Relaxed structures: HfPt2Se6

In HfPt2Se6, every Se atom was replaced by S or Te. Each began in the structure of HfPt2Se6, and the atoms and the lattice relaxed within its symmetry.

HfPt2S6 (C2/m), held on the lattice of HfPt2Se6, relaxed in PBE+D3(BJ):
{"group": "C2/m", "cell": {"a": 18.532, "b": 3.734, "c": 5.705, "beta": 91.66}, "sites": [["Hf", "2b", 0, 0.5, 0], ["Pt", "4i", 0.1673, 0, 0.0032], ["S", "4i", 0.0597, 0, 0.2484], ["S", "4i", 0.1183, 0.5, 0.7722], ["S", "4i", 0.2239, 0.5, 0.2103]]}
